Relaxed structures: WZrS2Te2

A uniaxial stress strained WZrS2Te2 along [010]. Positive strain is tensile. Indices refer to the conventional cell of the ordered crystal (Pm). The atoms and the rest of the lattice relaxed, so that the only stress is the imposed one.

WZrS2Te2 (Pm), +0.8% uniaxial strain along [010], relaxed in PBE+D3(BJ) (VASP):
{"group": "Pm", "cell": {"a": 6.152, "b": 3.43, "c": 13.468, "beta": 96.66}, "sites": [["S", "1a", 0.9724, 0, 0.617], ["S", "1b", 0.0837, 0.5, 0.1323], ["S", "1b", 0.6949, 0.5, 0.9292], ["S", "1b", 0.7475, 0.5, 0.3876], ["Te", "1a", 0.1867, 0, 0.8548], ["Te", "1a", 0.2447, 0, 0.3509], ["Te", "1a", 0.5949, 0, 0.1341], ["Te", "1b", 0.4802, 0.5, 0.6583], ["W", "1a", 0.9492, 0, 0.0151], ["W", "1b", 0.3247, 0.5, 0.0045], ["Zr", "1a", 0.6207, 0, 0.5022], ["Zr", "1b", 0.1003, 0.5, 0.5044]]}

WZrS2Te2 (Pm), +1.6% uniaxial strain along [010], relaxed in PBE+D3(BJ) (VASP):
{"group": "Pm", "cell": {"a": 6.143, "b": 3.457, "c": 13.441, "beta": 96.82}, "sites": [["S", "1a", 0.9718, 0, 0.6168], ["S", "1b", 0.0867, 0.5, 0.132], ["S", "1b", 0.6976, 0.5, 0.9294], ["S", "1b", 0.743, 0.5, 0.388], ["Te", "1a", 0.189, 0, 0.8548], ["Te", "1a", 0.2401, 0, 0.351], ["Te", "1a", 0.5972, 0, 0.1341], ["Te", "1b", 0.4796, 0.5, 0.6583], ["W", "1a", 0.9518, 0, 0.0152], ["W", "1b", 0.3273, 0.5, 0.0043], ["Zr", "1a", 0.618, 0, 0.5022], ["Zr", "1b", 0.0979, 0.5, 0.5045]]}

WZrS2Te2 (Pm), +2.4% uniaxial strain along [010], relaxed in PBE+D3(BJ) (VASP):
{"group": "Pm", "cell": {"a": 6.134, "b": 3.484, "c": 13.407, "beta": 96.9}, "sites": [["S", "1a", 0.9716, 0, 0.6165], ["S", "1b", 0.0881, 0.5, 0.132], ["S", "1b", 0.6995, 0.5, 0.9297], ["S", "1b", 0.74, 0.5, 0.3882], ["Te", "1a", 0.1908, 0, 0.8548], ["Te", "1a", 0.2369, 0, 0.3512], ["Te", "1a", 0.5982, 0, 0.1341], ["Te", "1b", 0.4798, 0.5, 0.6582], ["W", "1a", 0.9533, 0, 0.0153], ["W", "1b", 0.3289, 0.5, 0.0042], ["Zr", "1a", 0.6161, 0, 0.5019], ["Zr", "1b", 0.0967, 0.5, 0.5047]]}

WZrS2Te2 (Pm), +2.4% uniaxial strain along [010], other dimensions held, relaxed in PBE+D3(BJ) (VASP):
{"group": "Pm", "cell": {"a": 6.16, "b": 3.484, "c": 13.491, "beta": 96.54}, "sites": [["S", "1a", 0.972, 0, 0.6158], ["S", "1b", 0.0847, 0.5, 0.1312], ["S", "1b", 0.6985, 0.5, 0.9304], ["S", "1b", 0.7444, 0.5, 0.3892], ["Te", "1a", 0.1902, 0, 0.8558], ["Te", "1a", 0.2418, 0, 0.3523], ["Te", "1a", 0.5943, 0, 0.1328], ["Te", "1b", 0.4791, 0.5, 0.6569], ["W", "1a", 0.9512, 0, 0.0153], ["W", "1b", 0.3263, 0.5, 0.0042], ["Zr", "1a", 0.6189, 0, 0.5019], ["Zr", "1b", 0.0987, 0.5, 0.5047]]}
